Relaxed structures: K3Ta2BiO9

In K3Ta2BiO9, one Ta atom in 4 was replaced by Zr, Hf or W. All runs used one cell of 30 atoms, in which the atoms and the lattice relaxed.

K3Ta2BiO9 (P-3m1), relaxed in r2SCAN (VASP):
{"group": "P-3m1", "cell": {"a": 5.725, "c": 7.018}, "sites": [["Bi", "1b", 0, 0, 0.5], ["K", "1a", 0, 0, 0], ["K", "2d", "1/3", "2/3", 0.3347], ["O", "3e", 0, 0.5, 0], ["O", "6i", 0.171, 0.342, 0.6741], ["Ta", "2d", "1/3", "2/3", 0.8387]]}

K3Ta2BiO9 (P-3m1), relaxed in mBEEF (VASP):
{"group": "P-3m1", "cell": {"a": 5.725, "c": 7.02}, "sites": [["Bi", "1b", 0, 0, 0.5], ["K", "1a", 0, 0, 0], ["K", "2d", "1/3", "2/3", 0.3347], ["O", "3e", 0, 0.5, 0], ["O", "6i", 0.1715, 0.3429, 0.6748], ["Ta", "2d", "1/3", "2/3", 0.839]]}

Zr substituting for Ta in K3Ta2BiO9 (P-3m1), 1 in 4, spin-polarized, relaxed in r2SCAN (VASP):
30
Lattice="5.7689 0 0 -2.8845 4.996 0 0 0 14.1673" pbc="T T T"
Ta 2.884 1.665 1.124
O 1.482 0.856 2.254
O 4.287 0.856 2.254
O 2.884 3.285 2.254
K 0 3.331 2.358
Bi 0 0 3.496
O 0 1.671 4.706
K 2.884 1.665 4.702
O -1.438 4.161 4.706
O 1.438 4.161 4.706
Zr 0 3.331 5.917
K 0 0 7.087
O 2.884 0.048 7.155
O 1.484 2.474 7.155
O 4.285 2.474 7.155
Ta 2.884 1.665 8.239
O 1.479 0.854 9.457
O 4.29 0.854 9.457
K 0 3.331 9.465
O 2.884 3.288 9.457
Bi 0 0 10.651
K 2.884 1.665 11.802
O 0 1.71 11.882
O -1.403 4.141 11.882
O 1.403 4.141 11.882
Ta 0 3.331 13.027
K 0 0 14.156
O -1.441 2.499 14.152
O 1.441 2.499 14.152
O 0 4.995 14.152

Zr substituting for Ta in K3Ta2BiO9 (P-3m1), 1 in 4, spin-polarized, relaxed in PBEsol (Quantum ESPRESSO):
30
Lattice="5.7536 0 0 -2.8768 4.9827 0 0 0 14.132" pbc="T T T"
Ta 2.877 1.661 1.115
O 1.484 0.857 2.238
O 4.27 0.857 2.238
O 2.877 3.27 2.238
K 0 3.322 2.355
Bi 0 0 3.488
O 0 1.674 4.703
K 2.877 1.661 4.696
O -1.427 4.146 4.703
O 1.427 4.146 4.703
Zr 0 3.322 5.913
K 0 0 7.069
O 2.877 0.049 7.136
O 1.481 2.467 7.136
O 4.273 2.467 7.136
Ta 2.877 1.661 8.212
O 1.483 0.856 9.426
O 4.27 0.856 9.426
K 0 3.322 9.437
O 2.877 3.27 9.426
Bi 0 0 10.623
K 2.877 1.661 11.77
O 0 1.712 11.863
O -1.394 4.127 11.863
O 1.394 4.127 11.863
Ta 0 3.322 12.999
K 0 0 14.12
O -1.437 2.492 14.117
O 1.437 2.492 14.117
O 0 4.981 14.117

Zr substituting for Ta in K3Ta2BiO9 (P-3m1), 1 in 4, spin-polarized, relaxed in mBEEF (VASP):
30
Lattice="5.7737 0 0 -2.8868 5.0001 0 0 0 14.1785" pbc="T T T"
Ta 2.887 1.667 1.13
O 1.489 0.86 2.252
O 4.285 0.86 2.252
O 2.887 3.281 2.252
K 0 3.333 2.353
Bi 0 0 3.503
O 0 1.672 4.713
K 2.887 1.667 4.696
O -1.439 4.164 4.713
O 1.439 4.164 4.713
Zr 0 3.333 5.897
K 0 0 7.094
O 2.887 0.055 7.165
O 1.491 2.473 7.165
O 4.283 2.473 7.165
Ta 2.887 1.667 8.214
O 1.483 0.856 9.468
O 4.291 0.856 9.468
K 0 3.333 9.472
O 2.887 3.288 9.468
Bi 0 0 10.658
K 2.887 1.667 11.81
O 0 1.718 11.901
O -1.399 4.141 11.901
O 1.399 4.141 11.901
Ta 0 3.333 13.043
K 0 0 14.17
O -1.442 2.501 14.166
O 1.442 2.501 14.166
O 0 4.998 14.166

Zr substituting for Ta in K3Ta2BiO9 (P-3m1), 1 in 4, spin-polarized, relaxed in HSE06 (VASP):
30
Lattice="5.7482 0 0 -2.8741 4.9781 0 0 0 14.1299" pbc="T T T"
Ta 2.874 1.659 1.128
O 1.474 0.851 2.253
O 4.274 0.851 2.253
K 0 3.319 2.341
O 2.874 3.276 2.253
Bi 0 0 3.482
O 0 1.658 4.691
K 2.874 1.659 4.683
O -1.438 4.149 4.691
O 1.438 4.149 4.691
Zr 0 3.319 5.865
K 0 0 7.065
O 2.874 0.051 7.139
O 1.481 2.463 7.139
O 4.267 2.463 7.139
Ta 2.874 1.659 8.252
O 1.467 0.847 9.432
O 4.281 0.847 9.432
O 2.874 3.284 9.432
K 0 3.319 9.452
Bi 0 0 10.635
O 0 1.702 11.841
K 2.874 1.659 11.786
O -1.4 4.127 11.841
O 1.4 4.127 11.841
Ta 0 3.319 12.997
K 0 0 14.119
O -1.435 2.49 14.113
O 1.435 2.49 14.113
O 0 4.976 14.113

Hf substituting for Ta in K3Ta2BiO9 (P-3m1), 1 in 4, spin-polarized, relaxed in r2SCAN (VASP):
30
Lattice="5.7576 0 0 -2.8788 4.9862 0 0 0 14.1331" pbc="T T T"
Ta 2.879 1.662 1.128
O 1.478 0.853 2.262
O 4.28 0.853 2.262
O 2.879 3.28 2.262
K 0 3.324 2.36
Bi 0 0 3.507
O 0 1.676 4.711
K 2.879 1.662 4.694
O -1.427 4.148 4.711
O 1.427 4.148 4.711
Hf 0 3.324 5.912
K 0 0 7.068
O 2.879 0.038 7.12
O 1.472 2.474 7.12
O 4.285 2.474 7.12
Ta 2.879 1.662 8.201
O 1.477 0.853 9.42
O 4.28 0.853 9.42
K 0 3.324 9.436
O 2.879 3.28 9.42
Bi 0 0 10.616
O 0 1.706 11.85
K 2.879 1.662 11.767
O -1.402 4.133 11.85
O 1.402 4.133 11.85
Ta 0 3.324 12.994
K 0 0 14.126
O -1.439 2.494 14.123
O 1.439 2.494 14.123
O 0 4.985 14.123

Hf substituting for Ta in K3Ta2BiO9 (P-3m1), 1 in 4, spin-polarized, relaxed in PBEsol (Quantum ESPRESSO):
30
Lattice="5.7447 0 0 -2.8723 4.975 0 0 0 14.105" pbc="T T T"
Ta 2.872 1.658 1.119
O 1.48 0.855 2.244
O 4.265 0.855 2.244
O 2.872 3.266 2.244
K 0 3.317 2.357
Bi 0 0 3.498
O 0 1.678 4.706
K 2.872 1.658 4.688
O -1.419 4.136 4.706
O 1.419 4.136 4.706
Hf 0 3.317 5.908
K 0 0 7.054
O 2.872 0.041 7.109
O 1.471 2.467 7.109
O 4.273 2.467 7.109
Ta 2.872 1.658 8.181
O 1.482 0.856 9.396
O 4.263 0.856 9.396
K 0 3.317 9.415
O 2.872 3.264 9.396
Bi 0 0 10.595
K 2.872 1.658 11.743
O 0 1.709 11.837
O -1.392 4.121 11.837
O 1.392 4.121 11.837
Ta 0 3.317 12.974
K 0 0 14.097
O -1.435 2.488 14.093
O 1.435 2.488 14.093
O 0 4.974 14.093

Hf substituting for Ta in K3Ta2BiO9 (P-3m1), 1 in 4, spin-polarized, relaxed in mBEEF (VASP):
30
Lattice="5.7605 0 0 -2.8803 4.9887 0 0 0 14.1407" pbc="T T T"
Ta 2.88 1.663 1.132
O 1.484 0.857 2.26
O 4.276 0.857 2.26
O 2.88 3.275 2.26
K 0 3.326 2.357
Bi 0 0 3.515
O 0 1.679 4.72
K 2.88 1.663 4.687
O -1.427 4.149 4.72
O 1.427 4.149 4.72
Hf 0 3.326 5.896
K 0 0 7.072
O 2.88 0.044 7.126
O 1.478 2.473 7.126
O 4.283 2.473 7.126
Ta 2.88 1.663 8.179
O 1.481 0.855 9.425
O 4.28 0.855 9.425
K 0 3.326 9.441
O 2.88 3.279 9.425
Bi 0 0 10.62
K 2.88 1.663 11.773
O 0 1.713 11.864
O -1.397 4.132 11.864
O 1.397 4.132 11.864
Ta 0 3.326 13.005
K 0 0 14.136
O -1.439 2.495 14.132
O 1.439 2.495 14.132
O 0 4.987 14.132

Hf substituting for Ta in K3Ta2BiO9 (P-3m1), 1 in 4, spin-polarized, relaxed in HSE06 (VASP):
30
Lattice="5.7385 0 0 -2.8692 4.9697 0 0 0 14.0972" pbc="T T T"
Ta 2.869 1.657 1.129
O 1.47 0.849 2.259
O 4.268 0.849 2.259
K 0 3.313 2.345
O 2.869 3.272 2.259
Bi 0 0 3.49
O 0 1.663 4.693
K 2.869 1.657 4.677
O -1.429 4.138 4.693
O 1.429 4.138 4.693
Hf 0 3.313 5.872
K 0 0 7.049
O 2.869 0.041 7.106
O 1.471 2.464 7.106
O 4.268 2.464 7.106
Ta 2.869 1.657 8.21
O 1.466 0.846 9.398
O 4.273 0.846 9.398
K 0 3.313 9.422
O 2.869 3.277 9.398
Bi 0 0 10.599
K 2.869 1.657 11.75
O 0 1.698 11.811
O -1.399 4.121 11.811
O 1.399 4.121 11.811
Ta 0 3.313 12.962
K 0 0 14.089
O -1.433 2.486 14.084
O 1.433 2.486 14.084
O 0 4.968 14.084

W substituting for Ta in K3Ta2BiO9 (P-3m1), 1 in 4, spin-polarized, relaxed in r2SCAN (VASP):
30
Lattice="5.748 0 0 -2.874 4.9779 0 0 0 14.1686" pbc="T T T"
Ta 2.874 1.659 1.092
O 1.502 0.867 2.238
O 4.246 0.867 2.238
O 2.874 3.243 2.238
K 0 3.319 2.332
Bi 0 0 3.482
K 2.874 1.659 4.725
O 0 1.769 4.928
O -1.342 4.094 4.928
O 1.342 4.094 4.928
W 0 3.319 5.98
K 0 0 7.101
O -1.417 2.5 7.129
O 1.417 2.5 7.129
O 0 4.955 7.129
Ta 2.874 1.659 8.267
O 1.475 0.851 9.389
O 4.273 0.851 9.389
O 2.874 3.275 9.389
K 0 3.319 9.469
Bi 0 0 10.63
O 0 1.706 11.824
K 2.874 1.659 11.79
O -1.396 4.125 11.824
O 1.396 4.125 11.824
Ta 0 3.319 13.004
K 0 0 14.132
O -1.429 2.493 14.113
O 1.429 2.493 14.113
O 0 4.969 14.113

W substituting for Ta in K3Ta2BiO9 (P-3m1), 1 in 4, spin-polarized, relaxed in PBEsol (Quantum ESPRESSO):
30
Lattice="5.73 0 0 -2.865 4.9623 0 0 0 14.1363" pbc="T T T"
Ta 2.865 1.654 1.091
O 1.5 0.866 2.224
O 4.23 0.866 2.224
O 2.865 3.23 2.224
K 0 3.308 2.31
Bi 0 0 3.484
K 2.865 1.654 4.718
O 0 1.764 4.925
O -1.337 4.08 4.925
O 1.337 4.08 4.925
W 0 3.308 5.972
K 0 0 7.086
O -1.412 2.493 7.11
O 1.412 2.493 7.11
O 0 4.939 7.11
Ta 2.865 1.654 8.244
O 1.475 0.852 9.355
O 4.255 0.852 9.355
K 0 3.308 9.449
O 2.865 3.259 9.355
Bi 0 0 10.608
O 0 1.71 11.804
K 2.865 1.654 11.771
O -1.385 4.108 11.804
O 1.385 4.108 11.804
Ta 0 3.308 12.983
K 0 0 14.104
O -1.424 2.486 14.081
O 1.424 2.486 14.081
O 0 4.953 14.081

W substituting for Ta in K3Ta2BiO9 (P-3m1), 1 in 4, spin-polarized, relaxed in mBEEF (VASP):
30
Lattice="5.7515 0 0 -2.8757 4.9809 0 0 0 14.1725" pbc="T T T"
Ta 2.876 1.66 1.092
O 1.508 0.87 2.232
O 4.244 0.87 2.232
O 2.876 3.24 2.232
K 0 3.321 2.335
Bi 0 0 3.471
K 2.876 1.66 4.735
O 0 1.78 4.932
O -1.334 4.091 4.932
O 1.334 4.091 4.932
W 0 3.321 5.98
K 0 0 7.102
O -1.42 2.501 7.13
O 1.42 2.501 7.13
O 0 4.96 7.13
Ta 2.876 1.66 8.27
O 1.481 0.855 9.389
O 4.27 0.855 9.389
O 2.876 3.27 9.389
K 0 3.321 9.47
Bi 0 0 10.635
O 0 1.711 11.835
K 2.876 1.66 11.792
O -1.394 4.126 11.835
O 1.394 4.126 11.835
Ta 0 3.321 13.012
K 0 0 14.13
O -1.428 2.496 14.118
O 1.428 2.496 14.118
O 0 4.97 14.118

W substituting for Ta in K3Ta2BiO9 (P-3m1), 1 in 4, spin-polarized, relaxed in HSE06 (VASP):
30
Lattice="5.7296 0 0 -2.8648 4.962 0 0 0 14.1284" pbc="T T T"
Ta 2.865 1.654 1.083
O 1.497 0.864 2.238
O 4.233 0.864 2.238
O 2.865 3.234 2.238
K 0 3.308 2.316
Bi 0 0 3.461
K 2.865 1.654 4.716
O 0 1.767 4.917
O -1.335 4.079 4.917
O 1.335 4.079 4.917
W 0 3.308 5.955
K 0 0 7.083
O -1.413 2.492 7.112
O 1.413 2.492 7.112
O 0 4.94 7.112
Ta 2.865 1.654 8.242
O 1.468 0.848 9.372
O 4.261 0.848 9.372
K 0 3.308 9.436
O 2.865 3.266 9.372
Bi 0 0 10.595
O 0 1.695 11.788
K 2.865 1.654 11.751
O -1.396 4.114 11.788
O 1.396 4.114 11.788
Ta 0 3.308 12.956
K 0 0 14.087
O -1.425 2.485 14.073
O 1.425 2.485 14.073
O 0 4.953 14.073
